Relaxed structures: Na6FeS4

In Na6FeS4, every Fe atom was replaced by Cr, Cu, Cd or Sn. Each began in the structure of Na6FeS4, and the atoms and the lattice relaxed within its symmetry.

Na6FeS4 (P63mc), spin-polarized, relaxed in r2SCAN (VASP):
{"group": "P6_3mc", "cell": {"a": 8.879, "c": 6.859}, "sites": [["Fe", "2b", "1/3", "2/3", 0.7122], ["Na", "6c", 0.0612, 0.5306, 0.3284], ["Na", "6c", 0.1466, 0.2932, 0.0016], ["S", "2b", "1/3", "2/3", 0.0554], ["S", "6c", 0.1881, 0.3763, 0.6051]]}

Na6CrS4 (P63mc), spin-polarized, relaxed in PBEsol (VASP):
{"group": "P6_3mc", "cell": {"a": 8.941, "c": 6.806}, "sites": [["Cr", "2b", "1/3", "2/3", 0.7076], ["Na", "6c", 0.061, 0.5305, 0.328], ["Na", "6c", 0.1449, 0.2897, 0.0035], ["S", "2b", "1/3", "2/3", 0.0526], ["S", "6c", 0.188, 0.376, 0.6062]]}

Na6CuS4 (P63mc), spin-polarized, relaxed in PBEsol (VASP):
{"group": "P6_3mc", "cell": {"a": 8.837, "c": 6.76}, "sites": [["Cu", "2b", "1/3", "2/3", 0.7088], ["Na", "6c", 0.0553, 0.5276, 0.3276], ["Na", "6c", 0.1461, 0.2923, 0.0051], ["S", "2b", "1/3", "2/3", 0.0498], ["S", "6c", 0.1897, 0.3794, 0.6055]]}

Na6CdS4 (P63mc), relaxed in r2SCAN (VASP):
{"group": "P6_3mc", "cell": {"a": 9.106, "c": 6.961}, "sites": [["Cd", "2b", "1/3", "2/3", 0.7108], ["Na", "6c", 0.0659, 0.5329, 0.3332], ["Na", "6c", 0.1474, 0.2949, 0.9977], ["S", "2b", "1/3", "2/3", 0.0757], ["S", "6c", 0.181, 0.3621, 0.598]]}

Na6CdS4 (P63mc), relaxed in PBEsol (VASP):
{"group": "P6_3mc", "cell": {"a": 9.094, "c": 6.933}, "sites": [["Cd", "2b", "1/3", "2/3", 0.7108], ["Na", "6c", 0.0658, 0.5329, 0.3337], ["Na", "6c", 0.1475, 0.295, 0.9977], ["S", "2b", "1/3", "2/3", 0.0747], ["S", "6c", 0.1816, 0.3631, 0.5978]]}

Na6SnS4 (P63mc), unstable to distortion according to a learned potential, relaxed in PBEsol (VASP):
{"group": "P6_3mc", "cell": {"a": 9.433, "c": 6.991}, "sites": [["Na", "6c", 0.0735, 0.5367, 0.3414], ["Na", "6c", 0.1392, 0.2783, 0.9887], ["S", "2b", "1/3", "2/3", 0.0913], ["S", "6c", 0.1751, 0.3502, 0.5932], ["Sn", "2b", "1/3", "2/3", 0.7119]]}

Na6CdS4 (P63mc), held on the lattice of Na6FeS4, relaxed in r2SCAN (VASP):
{"group": "P6_3mc", "cell": {"a": 8.88, "c": 6.86}, "sites": [["Cd", "2b", "1/3", "2/3", 0.711], ["Na", "6c", 0.0617, 0.5309, 0.3352], ["Na", "6c", 0.1467, 0.2934, 0.9947], ["S", "2b", "1/3", "2/3", 0.0781], ["S", "6c", 0.1793, 0.3586, 0.598]]}

Na6CdS4 (P63mc), held on the lattice of Na6FeS4, relaxed in PBEsol (VASP):
{"group": "P6_3mc", "cell": {"a": 8.848, "c": 6.845}, "sites": [["Cd", "2b", "1/3", "2/3", 0.7108], ["Na", "6c", 0.0617, 0.5309, 0.3336], ["Na", "6c", 0.1472, 0.2943, 0.9965], ["S", "2b", "1/3", "2/3", 0.0767], ["S", "6c", 0.1796, 0.3593, 0.5984]]}
